Monoclinic Al3In2As3Sb2 from first principles

This crystal was derived from In5As3Sb2 (Cm; itself made from InAs by substitution) by replacing 60% of the In by Al in an ordered pattern.

Method
The geometry is from PBEsol (Quantum ESPRESSO, 50 Ry cutoff) under symmetry constraints. Single-point runs followed with the hybrid r2SCAN0 (VASP). Values from the machine-learned potential PET-MAD-S 1.6 follow a separate relaxation.

Computing times, on virtual CPUs of a shared server
Method | k-points | One run
PBEsol (Quantum ESPRESSO) | 5×5×5 | 3.3 min on 8 CPUs
LAK (VASP) | 5×5×5 | not given
r2SCAN0 (VASP) | 3×3×3 | not given
PET-MAD-S 1.6 | n/a | under 1 s on 1 CPU
One run is the wall time to compute the 10-atom cell from scratch, at fixed geometry with those k-points, plus any analysis of its bands, orbitals and charges, which differs between methods.

Structure
The crystal is monoclinic (Cm). Its primitive cell in extended XYZ format, in Å:
10
Lattice="0 -4.2727 0 -7.0621 2.1364 -0.0023 -1.9289 2.1364 -9.0575" pbc="T T T"
As -6.325 0 -3.741
As -3.12 -2.136 -1.756
As -2.639 0 -5.447
In -5.689 -2.136 -2.338
In -1.884 -2.136 -4.094
Al -5.076 0 -5.855
Al -2.651 0 -0.532
Al -8.459 2.136 -7.57
Sb -2.007 2.136 -8.996
Sb -5.82 2.136 -7.235

Properties
Property | PBEsol | r2SCAN0 | PET-MAD-S 1.6
Band gap (eV) | 0.59 | 2.36 | n/a
Formation energy (eV/atom) | −0.213 | n/a | −0.376
Volume per atom (Å³) | 27.33 | n/a | 27.63
Bulk modulus (GPa) | n/a | n/a | 56

In PBEsol the gap is direct; the valence edge is mainly Sb p and As p.

Stability
At 0 K, PET-MAD-S 1.6 finds no imaginary vibration in a supercell of 80 atoms. Its PBEsol energy of mixing from In5As3Sb2 and Al5As3Sb2 in the Cm structure is +12 meV/atom.